Relaxed structures: NiTe2

One point defect at a time was put into NiTe2: Te-on-Ni antisite; Ni interstitial. The perfect cell has 27 atoms. Its lattice was held, and the atoms relaxed.

A neutral Te-on-Ni antisite in NiTe2 (P-3m1), 27-atom cell, relaxed in PBEsol (VASP):
{"group": "R-3m", "cell": {"a": 11.483, "c": 15.453}, "sites": [["Ni", "6c", 0, 0, 0.3366], ["Ni", "18f", 0, 0.3351, 0], ["Te", "3a", 0, 0, 0], ["Te", "18h", 0.0856, 0.5428, 0.5749], ["Te", "18h", 0.1101, 0.2202, 0.578], ["Te", "18h", 0.1106, 0.2212, 0.2521]]}

A neutral Ni interstitial in NiTe2 (P-3m1), 27-atom cell, relaxed in PBEsol (VASP):
{"group": "R-3m", "cell": {"a": 11.483, "c": 15.453}, "sites": [["Ni", "3a", 0, 0, 0], ["Ni", "3b", 0, 0, 0.5], ["Ni", "6c", 0, 0, 0.3311], ["Ni", "18f", 0, 0.3352, 0], ["Te", "18h", 0.107, 0.5535, 0.251], ["Te", "18h", 0.1108, 0.5554, 0.9147], ["Te", "18h", 0.111, 0.5555, 0.5829]]}
